Relaxed structures: Ca6YSe8

In Ca6YSe8, one Ca atom in 12 was replaced by Cd, Hf or Ta. All runs used one cell of 30 atoms, in which the atoms and the lattice relaxed.

Ca6YSe8 (I4/mmm), relaxed in r2SCAN (our DFT code):
{"group": "I4/mmm", "cell": {"a": 8.364, "c": 11.831}, "sites": [["Ca", "4c", 0, 0.5, 0], ["Ca", "8f", 0.25, 0.25, 0.25], ["Se", "4d", 0, 0.5, 0.25], ["Se", "4e", 0, 0, 0.2419], ["Se", "8h", 0.242, 0.242, 0], ["Y", "2a", 0, 0, 0]]}

Ca6YSe8 (I4/mmm), relaxed in PBEsol (our DFT code):
{"group": "I4/mmm", "cell": {"a": 8.263, "c": 11.689}, "sites": [["Ca", "4c", 0, 0.5, 0], ["Ca", "8f", 0.25, 0.25, 0.25], ["Se", "4d", 0, 0.5, 0.25], ["Se", "4e", 0, 0, 0.2429], ["Se", "8h", 0.243, 0.243, 0], ["Y", "2a", 0, 0, 0]]}

Ca6YSe8 (I4/mmm), relaxed in HSE06 (our DFT code):
{"group": "I4/mmm", "cell": {"a": 8.375, "c": 11.847}, "sites": [["Ca", "4c", 0, 0.5, 0], ["Ca", "8f", 0.25, 0.25, 0.25], ["Se", "4d", 0, 0.5, 0.25], ["Se", "4e", 0, 0, 0.2412], ["Se", "8h", 0.2413, 0.2413, 0], ["Y", "2a", 0, 0, 0]]}

Ca6YSe8 (I4/mmm), relaxed in HISS (our DFT code):
{"group": "I4/mmm", "cell": {"a": 8.371, "c": 11.842}, "sites": [["Ca", "4c", 0, 0.5, 0], ["Ca", "8f", 0.25, 0.25, 0.25], ["Se", "4d", 0, 0.5, 0.25], ["Se", "4e", 0, 0, 0.2408], ["Se", "8h", 0.2409, 0.2409, 0], ["Y", "2a", 0, 0, 0]]}

Ca6YSe8 (I4/mmm), relaxed in rev-vdW-DF2 (CP2K):
{"group": "I4/mmm", "cell": {"a": 8.356, "c": 11.82}, "sites": [["Ca", "4c", 0, 0.5, 0], ["Ca", "8f", 0.25, 0.25, 0.25], ["Se", "4d", 0, 0.5, 0.25], ["Se", "4e", 0, 0, 0.2431], ["Se", "8h", 0.2432, 0.2432, 0], ["Y", "2a", 0, 0, 0]]}

Cd substituting for Ca in Ca6YSe8 (I4/mmm), 1 in 12, relaxed in r2SCAN (our DFT code):
{"group": "Pmmm", "cell": {"a": 8.31, "b": 8.365, "c": 11.801}, "sites": [["Ca", "8A", 0.2508, 0.2494, 0.2493], ["Ca", "1d", 0.5, 0, 0.5], ["Ca", "1e", 0, 0.5, 0], ["Ca", "1g", 0, 0.5, 0.5], ["Cd", "1b", 0.5, 0, 0], ["Se", "2q", 0, 0, 0.242], ["Se", "2r", 0, 0.5, 0.2489], ["Se", "2s", 0.5, 0, 0.2461], ["Se", "2t", 0.5, 0.5, 0.2576], ["Se", "4y", 0.2471, 0.2396, 0], ["Se", "4z", 0.2577, 0.257, 0.5], ["Y", "1a", 0, 0, 0], ["Y", "1h", 0.5, 0.5, 0.5]]}

Cd substituting for Ca in Ca6YSe8 (I4/mmm), 1 in 12, relaxed in PBEsol (our DFT code):
{"group": "Pmmm", "cell": {"a": 8.21, "b": 8.265, "c": 11.661}, "sites": [["Ca", "8A", 0.2507, 0.2495, 0.2494], ["Ca", "1d", 0.5, 0, 0.5], ["Ca", "1e", 0, 0.5, 0], ["Ca", "1g", 0, 0.5, 0.5], ["Cd", "1b", 0.5, 0, 0], ["Se", "2q", 0, 0, 0.243], ["Se", "2r", 0, 0.5, 0.249], ["Se", "2s", 0.5, 0, 0.2462], ["Se", "2t", 0.5, 0.5, 0.2567], ["Se", "4y", 0.2482, 0.2406, 0], ["Se", "4z", 0.2566, 0.2561, 0.5], ["Y", "1a", 0, 0, 0], ["Y", "1h", 0.5, 0.5, 0.5]]}

Cd substituting for Ca in Ca6YSe8 (I4/mmm), 1 in 12, relaxed in HSE06 (our DFT code):
{"group": "Pmmm", "cell": {"a": 8.321, "b": 8.373, "c": 11.813}, "sites": [["Ca", "8A", 0.2508, 0.2493, 0.2493], ["Ca", "1d", 0.5, 0, 0.5], ["Ca", "1e", 0, 0.5, 0], ["Ca", "1g", 0, 0.5, 0.5], ["Cd", "1b", 0.5, 0, 0], ["Se", "2q", 0, 0, 0.2413], ["Se", "2r", 0, 0.5, 0.2488], ["Se", "2s", 0.5, 0, 0.2456], ["Se", "2t", 0.5, 0.5, 0.2582], ["Se", "4y", 0.2467, 0.2387, 0], ["Se", "4z", 0.2585, 0.2576, 0.5], ["Y", "1a", 0, 0, 0], ["Y", "1h", 0.5, 0.5, 0.5]]}

Cd substituting for Ca in Ca6YSe8 (I4/mmm), 1 in 12, relaxed in rev-vdW-DF2 (CP2K):
{"group": "Pmmm", "cell": {"a": 8.311, "b": 8.361, "c": 11.796}, "sites": [["Ca", "8A", 0.2507, 0.2495, 0.2493], ["Ca", "1d", 0.5, 0, 0.5], ["Ca", "1e", 0, 0.5, 0], ["Ca", "1g", 0, 0.5, 0.5], ["Cd", "1b", 0.5, 0, 0], ["Se", "2q", 0, 0, 0.243], ["Se", "2r", 0, 0.5, 0.2493], ["Se", "2s", 0.5, 0, 0.2475], ["Se", "2t", 0.5, 0.5, 0.2565], ["Se", "4y", 0.2466, 0.242, 0], ["Se", "4z", 0.2566, 0.2562, 0.5], ["Y", "1a", 0, 0, 0], ["Y", "1h", 0.5, 0.5, 0.5]]}

Hf substituting for Ca in Ca6YSe8 (I4/mmm), 1 in 12, relaxed in r2SCAN (our DFT code):
{"group": "Pmmm", "cell": {"a": 8.224, "b": 8.35, "c": 11.809}, "sites": [["Ca", "8A", 0.2496, 0.2512, 0.2533], ["Ca", "1d", 0.5, 0, 0.5], ["Ca", "1e", 0, 0.5, 0], ["Ca", "1g", 0, 0.5, 0.5], ["Hf", "1b", 0.5, 0, 0], ["Se", "2q", 0, 0, 0.2393], ["Se", "2r", 0, 0.5, 0.2436], ["Se", "2s", 0.5, 0, 0.231], ["Se", "2t", 0.5, 0.5, 0.2568], ["Se", "4y", 0.2637, 0.2297, 0], ["Se", "4z", 0.2565, 0.2539, 0.5], ["Y", "1a", 0, 0, 0], ["Y", "1h", 0.5, 0.5, 0.5]]}

Hf substituting for Ca in Ca6YSe8 (I4/mmm), 1 in 12, relaxed in PBEsol (our DFT code):
{"group": "Pmmm", "cell": {"a": 8.126, "b": 8.255, "c": 11.666}, "sites": [["Ca", "8A", 0.2497, 0.2511, 0.2532], ["Ca", "1d", 0.5, 0, 0.5], ["Ca", "1e", 0, 0.5, 0], ["Ca", "1g", 0, 0.5, 0.5], ["Hf", "1b", 0.5, 0, 0], ["Se", "2q", 0, 0, 0.2404], ["Se", "2r", 0, 0.5, 0.2441], ["Se", "2s", 0.5, 0, 0.2319], ["Se", "2t", 0.5, 0.5, 0.2555], ["Se", "4y", 0.2641, 0.2315, 0], ["Se", "4z", 0.2553, 0.253, 0.5], ["Y", "1a", 0, 0, 0], ["Y", "1h", 0.5, 0.5, 0.5]]}

Hf substituting for Ca in Ca6YSe8 (I4/mmm), 1 in 12, relaxed in HSE06 (our DFT code):
{"group": "Pmmm", "cell": {"a": 8.227, "b": 8.364, "c": 11.831}, "sites": [["Ca", "8A", 0.2497, 0.2512, 0.2533], ["Ca", "1d", 0.5, 0, 0.5], ["Ca", "1e", 0, 0.5, 0], ["Ca", "1g", 0, 0.5, 0.5], ["Hf", "1b", 0.5, 0, 0], ["Se", "2q", 0, 0, 0.2384], ["Se", "2r", 0, 0.5, 0.2432], ["Se", "2s", 0.5, 0, 0.2303], ["Se", "2t", 0.5, 0.5, 0.2576], ["Se", "4y", 0.2637, 0.2288, 0], ["Se", "4z", 0.2571, 0.2544, 0.5], ["Y", "1a", 0, 0, 0], ["Y", "1h", 0.5, 0.5, 0.5]]}

Hf substituting for Ca in Ca6YSe8 (I4/mmm), 1 in 12, relaxed in rev-vdW-DF2 (CP2K):
{"group": "Pmmm", "cell": {"a": 8.209, "b": 8.34, "c": 11.786}, "sites": [["Ca", "8A", 0.2498, 0.251, 0.2532], ["Ca", "1d", 0.5, 0, 0.5], ["Ca", "1e", 0, 0.5, 0], ["Ca", "1g", 0, 0.5, 0.5], ["Hf", "1b", 0.5, 0, 0], ["Se", "2q", 0, 0, 0.2405], ["Se", "2r", 0, 0.5, 0.244], ["Se", "2s", 0.5, 0, 0.2319], ["Se", "2t", 0.5, 0.5, 0.2552], ["Se", "4y", 0.2646, 0.2317, 0], ["Se", "4z", 0.2551, 0.2527, 0.5], ["Y", "1a", 0, 0, 0], ["Y", "1h", 0.5, 0.5, 0.5]]}

Ta substituting for Ca in Ca6YSe8 (I4/mmm), 1 in 12, relaxed in r2SCAN (our DFT code):
{"group": "Pmmm", "cell": {"a": 8.178, "b": 8.346, "c": 11.779}, "sites": [["Ca", "8A", 0.25, 0.2508, 0.2524], ["Ca", "1d", 0.5, 0, 0.5], ["Ca", "1e", 0, 0.5, 0], ["Ca", "1g", 0, 0.5, 0.5], ["Se", "2q", 0, 0, 0.2396], ["Se", "2r", 0, 0.5, 0.2431], ["Se", "2s", 0.5, 0, 0.2268], ["Se", "2t", 0.5, 0.5, 0.2562], ["Se", "4y", 0.269, 0.2272, 0], ["Se", "4z", 0.2561, 0.2533, 0.5], ["Ta", "1b", 0.5, 0, 0], ["Y", "1a", 0, 0, 0], ["Y", "1h", 0.5, 0.5, 0.5]]}

Ta substituting for Ca in Ca6YSe8 (I4/mmm), 1 in 12, relaxed in PBEsol (our DFT code):
{"group": "Pmmm", "cell": {"a": 8.076, "b": 8.252, "c": 11.632}, "sites": [["Ca", "8A", 0.25, 0.2507, 0.2523], ["Ca", "1d", 0.5, 0, 0.5], ["Ca", "1e", 0, 0.5, 0], ["Ca", "1g", 0, 0.5, 0.5], ["Se", "2q", 0, 0, 0.2409], ["Se", "2r", 0, 0.5, 0.2438], ["Se", "2s", 0.5, 0, 0.2279], ["Se", "2t", 0.5, 0.5, 0.2546], ["Se", "4y", 0.2698, 0.2289, 0], ["Se", "4z", 0.2548, 0.2524, 0.5], ["Ta", "1b", 0.5, 0, 0], ["Y", "1a", 0, 0, 0], ["Y", "1h", 0.5, 0.5, 0.5]]}

Ta substituting for Ca in Ca6YSe8 (I4/mmm), 1 in 12, relaxed in HSE06 (our DFT code):
{"group": "Pmmm", "cell": {"a": 8.18, "b": 8.358, "c": 11.795}, "sites": [["Ca", "8A", 0.2496, 0.2514, 0.2517], ["Ca", "1d", 0.5, 0, 0.5], ["Ca", "1e", 0, 0.5, 0], ["Ca", "1g", 0, 0.5, 0.5], ["Se", "2q", 0, 0, 0.2392], ["Se", "2r", 0, 0.5, 0.243], ["Se", "2s", 0.5, 0, 0.2242], ["Se", "2t", 0.5, 0.5, 0.2573], ["Se", "4y", 0.2691, 0.2273, 0], ["Se", "4z", 0.2569, 0.2533, 0.5], ["Ta", "1b", 0.5, 0, 0], ["Y", "1a", 0, 0, 0], ["Y", "1h", 0.5, 0.5, 0.5]]}

Ta substituting for Ca in Ca6YSe8 (I4/mmm), 1 in 12, relaxed in HISS (our DFT code):
{"group": "Pmmm", "cell": {"a": 8.176, "b": 8.356, "c": 11.793}, "sites": [["Ca", "8A", 0.2495, 0.2514, 0.2517], ["Ca", "1d", 0.5, 0, 0.5], ["Ca", "1e", 0, 0.5, 0], ["Ca", "1g", 0, 0.5, 0.5], ["Se", "2q", 0, 0, 0.2388], ["Se", "2r", 0, 0.5, 0.2428], ["Se", "2s", 0.5, 0, 0.2238], ["Se", "2t", 0.5, 0.5, 0.2579], ["Se", "4y", 0.2686, 0.2263, 0], ["Se", "4z", 0.2574, 0.2538, 0.5], ["Ta", "1b", 0.5, 0, 0], ["Y", "1a", 0, 0, 0], ["Y", "1h", 0.5, 0.5, 0.5]]}

Ta substituting for Ca in Ca6YSe8 (I4/mmm), 1 in 12, relaxed in rev-vdW-DF2 (CP2K):
{"group": "Pmmm", "cell": {"a": 8.171, "b": 8.334, "c": 11.758}, "sites": [["Ca", "8A", 0.2502, 0.2506, 0.2524], ["Ca", "1d", 0.5, 0, 0.5], ["Ca", "1e", 0, 0.5, 0], ["Ca", "1g", 0, 0.5, 0.5], ["Se", "2q", 0, 0, 0.2408], ["Se", "2r", 0, 0.5, 0.2438], ["Se", "2s", 0.5, 0, 0.2285], ["Se", "2t", 0.5, 0.5, 0.2545], ["Se", "4y", 0.2695, 0.2295, 0], ["Se", "4z", 0.2546, 0.2522, 0.5], ["Ta", "1b", 0.5, 0, 0], ["Y", "1a", 0, 0, 0], ["Y", "1h", 0.5, 0.5, 0.5]]}
